Relaxed structures: LiCuAlGaSe4

The Li and Cu atoms of LiCuAlGaSe4 were arranged in different patterns on the sites that they share. All patterns used one cell of 16 atoms with 4 of these sites, and the atoms and the lattice relaxed.

LiCuAlGaSe4 (C2), relaxed in PBEsol (GPAW):
{"group": "C2", "cell": {"a": 7.817, "b": 11.573, "c": 5.529, "beta": 134.98}, "sites": [["Al", "2b", 0, 0.75, 0.5], ["Cu", "2a", 0, 0.5, 0], ["Ga", "2b", 0, 0.25, 0.5], ["Li", "2a", 0, 0.0001, 0], ["Se", "4c", 0.2418, 0.6251, 0.4882], ["Se", "4c", 0.2463, 0.3748, 0.0044]]}
